Ca2ZrRuO6 (I4/m)

This crystal was built from Sr2ZrRuO6 (I4/m; itself made from SrRuO3 by substitution) by replacing Sr by Ca.

PBEsol: plane-wave DFT, gave the structure
SevenNet-0: machine-learned potential, relaxed for itself
r2SCAN: meta-GGA DFT, at the PBEsol geometry

Computing times, on virtual CPUs of a shared Intel Xeon (Granite Rapids) server
Method | k-points | One run
PBEsol | 8×8×8 | 2.7 min on 1 CPU
r2SCAN | 8×8×8 | 2.2 min on 2 CPUs
HSE06 | 5×5×5 | 1.7 min on 6 CPUs
SevenNet-0 | n/a | under 1 s on 1 CPU
One run is the wall time to compute the 10-atom cell from scratch, at fixed geometry with those k-points, plus any analysis of its bands, orbitals and charges, which differs between methods.

A machine-learned potential finds that this structure, once disturbed, distorts and gains at least 37 meV per atom. The density of states is a broadened average over interpolated bands, and can be 20% or more from the value at the Fermi level itself. Bulk Ca2ZrRuO6 was computed with parallel spins. At its relaxed geometry under PBEsol, the lower of two antiparallel starts ends about 40 meV per magnetic atom higher, and no other order was tried.

The crystal is tetragonal (I4/m). Its primitive cell in JSON:
{"lattice_angstrom": [[-2.75, -2.75, 4.0006], [2.75, 2.75, 4.0006], [-2.75, 2.75, -4.0006]], "species": ["O", "O", "O", "O", "O", "O", "Ca", "Ca", "Zr", "Ru"], "fractional": [[0.1875, 0.6745, 0.862], [0.3255, 0.1875, 0.513], [0.6745, 0.8125, 0.487], [0.8125, 0.3255, 0.138], [0.7449, 0.7449, 0.0], [0.2551, 0.2551, 0.0], [0.75, 0.25, 0.5], [0.25, 0.75, 0.5], [0.0, 0.0, 0.0], [0.5, 0.5, 0.0]]}

Method | Formation energy (eV/atom) | Spin moment per atom (μB) | Volume per atom (Å³) | Density of states within 0.4 eV of E_F (states/eV per atom)
PBEsol | −2.586 | 0.20 | 12.10 | 0.30
SevenNet-0 | −2.493 | n/a | 12.73 | n/a
r2SCAN | n/a | 0.20 | n/a | 0.23

It has no band gap in PBEsol, and the states at the Fermi level are mainly Ru d and O p.

At 0 K, SevenNet-0 finds it unstable, with imaginary vibration at the zone centre (down to 149i cm⁻¹).